Crystal record: LaPdP (I41md)

LaPdP was derived from LaRhP (I41md) by replacing Rh by Pd.

r2SCAN: meta-GGA DFT (our DFT code), gave the structure
HSE06: hybrid DFT (our DFT code), relaxed for itself
PBEsol: plane-wave DFT (our DFT code), relaxed for itself
PBEsol+SOC: plane-wave DFT (VASP), at the r2SCAN geometry

Computing times, on virtual CPUs of a shared AMD EPYC server
Method | k-points | One run
r2SCAN (our DFT code) | 9×9×9 | 73 s on 1 CPU
r2SCAN (VASP) | 9×9×9 | not given
PBEsol (our DFT code) | 9×9×9 | 50 s on 1 CPU
PBEsol+SOC (VASP) | 9×9×9 | not given
r2SCAN+rVV10 (our DFT code) | 9×9×9 | 40 s on 1 CPU
HSE06 (our DFT code) | 7×7×7 | 56 s on 6 CPUs
One run is the wall time to compute the 6-atom cell from scratch, at fixed geometry with those k-points, plus any analysis of its bands, orbitals and charges, which differs between methods.

The formation energy's elemental references include orthorhombic P. HSE06 tends to make a metal's bands too wide and its moments too large, so a GGA is often nearer to measurement. The density of states is a broadened average over interpolated bands, and can be 20% or more from the value at the Fermi level itself.

Property | Method and value
Formation energy (eV/atom) | r2SCAN gives −1.424, HSE06 gives −1.503, PBEsol gives −1.322
Volume per atom (Å³) | r2SCAN gives 21.27, HSE06 gives 21.11, PBEsol gives 20.55
Bulk modulus (GPa) | HSE06 gives 111, PBEsol gives 116
Density of states at E_F (states/eV per atom) | r2SCAN gives 0.35, HSE06 gives 0.23, PBEsol gives 0.45, PBEsol+SOC gives 0.46
Shear modulus (GPa) | HSE06 gives 45, PBEsol gives 44
Debye temperature from elasticity (K) | HSE06 gives 300, PBEsol gives 297
Highest phonon at Γ (cm⁻¹) | r2SCAN gives 307, HSE06 gives 314, PBEsol gives 323

It has no band gap in r2SCAN. It has none in HSE06 either.

At 0 K, r2SCAN finds no imaginary vibration at the zone centre.

data_LaPdP
_symmetry_space_group_name_H-M 'I41md'
_symmetry_Int_Tables_number 109
_cell_length_a 4.156
_cell_length_b 4.156
_cell_length_c 14.783
_cell_angle_alpha 90
_cell_angle_beta 90
_cell_angle_gamma 90
loop_
_atom_site_label
_atom_site_fract_x
_atom_site_fract_y
_atom_site_fract_z
P1 0 0 0.4196
Pd1 0 0 0.5861
La1 0 0 0.0017